Computed properties of TaVCu (Cmmm)

TaVCu was derived from V2Cu (Fmmm) by replacing 50% of the V by Ta in an ordered pattern.

Method
The geometry is from r2SCAN (VASP, 500 eV cutoff) under symmetry constraints. Values from PBEsol (Quantum ESPRESSO), the machine-learned potential PET-OMAD-S and BEEF-vdW (VASP) follow a separate relaxation.

Computing times, on virtual CPUs of a shared Intel Xeon server
Method | k-points | One run
r2SCAN (VASP) | 11×9×9 | not given
r2SCAN (GPAW) | 11×9×9 | 5.6 min on 8 CPUs
PBEsol (Quantum ESPRESSO) | 11×9×9 | not given
BEEF-vdW (VASP) | 11×9×9 | not given
PET-OMAD-S | n/a | under 1 s on 1 CPU
One run is the wall time to compute the 6-atom cell from scratch, at fixed geometry with those k-points, plus any analysis of its bands, orbitals and charges, which differs between methods.

BEEF-vdW is a GGA with nonlocal correlation for dispersion forces, fitted with surface chemistry in mind. The density of states is a broadened average over interpolated bands, and can be 20% or more from the value at the Fermi level itself.

Structure
The crystal is orthorhombic (Cmmm). Its primitive cell in POSCAR format:
TaVCu
1.0
2.1412 2.6255 0
3.127 -2.5501 0
1.5635 -1.2751 -6.3125
V Ta Cu
2 2 2
Direct
0.5 0.8365 0.3269
0.5 0.1635 0.6731
0 0.3368 0.3263
0 0.6632 0.6737
0 0 0
0.5 0.5 0

Properties
Property | r2SCAN | PBEsol | PET-OMAD-S | BEEF-vdW
Formation energy (eV/atom) | 0.062 | 0.050 | 0.071 | 0.073
Volume per atom (Å³) | 14.38 | 14.02 | 14.03 | 14.80
Bulk modulus (GPa) | n/a | n/a | 171 | n/a
Density of states within 0.4 eV of E_F (states/eV per atom) | 0.82 | 0.84 | n/a | 0.91

It has no band gap in r2SCAN, and the states at the Fermi level are mainly V d and Ta d.

Stability
At 0 K, PET-OMAD-S finds no imaginary vibration in a supercell of 24 atoms. In r2SCAN it is unstable against its elements.